Relaxed structures: Ti6PdSb2

One point defect at a time was put into Ti6PdSb2: Ti vacancy (13-fold site); Sb vacancy. The perfect cell has 27 atoms. Its lattice was held, and the atoms relaxed.

Ti6PdSb2 (P31m), relaxed in r2SCAN (VASP):
{"group": "P31m", "cell": {"a": 7.361, "c": 3.466}, "sites": [["Pd", "1a", 0, 0, 0.0001], ["Sb", "2b", "1/3", "2/3", 0.4999], ["Ti", "3c", 0, 0.4015, 0.9999], ["Ti", "3c", 0, 0.7473, 0.5001]]}

Ti6PdSb2 (P31m), relaxed in PBEsol (VASP):
{"group": "P31m", "cell": {"a": 7.307, "c": 3.419}, "sites": [["Pd", "1a", 0, 0, 0.9999], ["Sb", "2b", "1/3", "2/3", 0.5001], ["Ti", "3c", 0, 0.2537, 0.4999], ["Ti", "3c", 0, 0.6002, 0.0001]]}

A neutral Ti vacancy (13-fold site) in Ti6PdSb2 (P31m), 27-atom cell, relaxed in r2SCAN (VASP):
26
Lattice="7.3606 0 3.4659 -3.6803 6.3745 3.4659 -3.6803 -6.3745 3.4659" pbc="T T T"
Pd -0.027 0 0.085
Pd 0.065 0 3.354
Ti -1.502 -2.513 3.48
Ti 3.001 0 3.524
Ti -1.502 2.513 3.48
Ti -2.742 -4.678 5.139
Sb 0.012 -4.283 5.139
Ti -1.806 0 5.142
Sb 0.012 4.283 5.139
Ti -2.742 4.678 5.139
Sb 3.669 -2.155 5.194
Ti 0.915 -1.596 5.17
Ti 5.441 0 5.239
Ti 0.915 1.596 5.17
Sb 3.669 2.155 5.194
Sb -3.717 -2.045 5.277
Sb -3.717 2.045 5.277
Ti -1.432 -2.553 6.899
Ti 2.966 0 6.866
Ti -1.432 2.553 6.899
Ti 2.212 -3.79 6.954
Pd -0.003 0 6.952
Ti 2.212 3.79 6.954
Ti 0.901 -1.592 8.74
Ti -1.846 0 8.691
Ti 0.901 1.592 8.74

A neutral Ti vacancy (13-fold site) in Ti6PdSb2 (P31m), 27-atom cell, relaxed in PBEsol (VASP):
26
Lattice="7.3072 0 3.4188 -3.6536 6.3282 3.4188 -3.6536 -6.3282 3.4188" pbc="T T T"
Pd -0.025 0 0.087
Pd 0.06 0 3.307
Ti -1.486 -2.484 3.434
Ti -1.486 2.484 3.434
Ti 2.962 0 3.47
Ti -2.722 -4.632 5.072
Sb 0.01 -4.257 5.064
Sb 3.643 -2.137 5.122
Ti 0.913 -1.593 5.097
Ti -1.797 0 5.08
Ti 0.913 1.593 5.097
Sb 3.643 2.137 5.122
Sb 0.01 4.257 5.064
Ti -2.722 4.632 5.072
Sb -3.694 -2.024 5.212
Ti 5.393 0 5.162
Sb -3.694 2.024 5.212
Ti -1.412 -2.524 6.806
Ti 2.933 0 6.773
Ti -1.412 2.524 6.806
Ti 2.199 -3.769 6.856
Pd 0.008 0 6.859
Ti 2.199 3.769 6.856
Ti 0.896 -1.589 8.624
Ti -1.839 0 8.569
Ti 0.896 1.589 8.624

A neutral Sb vacancy in Ti6PdSb2 (P31m), 27-atom cell, relaxed in r2SCAN (VASP):
{"group": "R3", "cell": {"a": 12.749, "c": 10.398}, "sites": [["Pd", "9b", 0.0014, 0.6667, 0.9999], ["Sb", "3a", 0, 0, 0.4892], ["Sb", "3a", 0, 0, 0.8446], ["Sb", "9b", 0.0007, 0.331, 0.5], ["Ti", "9b", 0.0799, 0.842, 0.1653], ["Ti", "9b", 0.0816, 0.8341, 0.499], ["Ti", "9b", 0.0846, 0.5818, 0.5021], ["Ti", "9b", 0.1963, 0.0644, 0.6677], ["Ti", "9b", 0.1973, 0.4641, 0.6697], ["Ti", "9b", 0.1974, 0.4642, 0.9962]]}

A neutral Sb vacancy in Ti6PdSb2 (P31m), 27-atom cell, relaxed in PBEsol (VASP):
{"group": "R3", "cell": {"a": 12.656, "c": 10.256}, "sites": [["Pd", "9b", 0.002, 0.6671, 0.3332], ["Sb", "3a", 0, 0, 0.177], ["Sb", "3a", 0, 0, 0.8233], ["Sb", "9b", 0.0001, 0.3311, 0.8333], ["Ti", "9b", 0.0793, 0.8438, 0.4987], ["Ti", "9b", 0.0823, 0.8349, 0.8331], ["Ti", "9b", 0.085, 0.5815, 0.8347], ["Ti", "9b", 0.1972, 0.0656, 0.0012], ["Ti", "9b", 0.1979, 0.4639, 0.0016], ["Ti", "9b", 0.1982, 0.464, 0.3307]]}
